Relaxed structures: Ti3TaSi4

In Ti3TaSi4, a fraction x of the Ta atoms was replaced by Nb. Every composition used one cell of 16 atoms with 2 of these sites, and the atoms and the lattice relaxed.

Ti3NbSi4 (Pmmm), relaxed in PBEsol (GPAW):
{"group": "Pmmm", "cell": {"a": 3.565, "b": 4.312, "c": 7.56}, "sites": [["Nb", "1g", 0, 0.5, 0.5], ["Si", "2q", 0, 0, 0.2488], ["Si", "2t", 0.5, 0.5, 0.2453], ["Ti", "1b", 0.5, 0, 0], ["Ti", "1d", 0.5, 0, 0.5], ["Ti", "1e", 0, 0.5, 0]]}
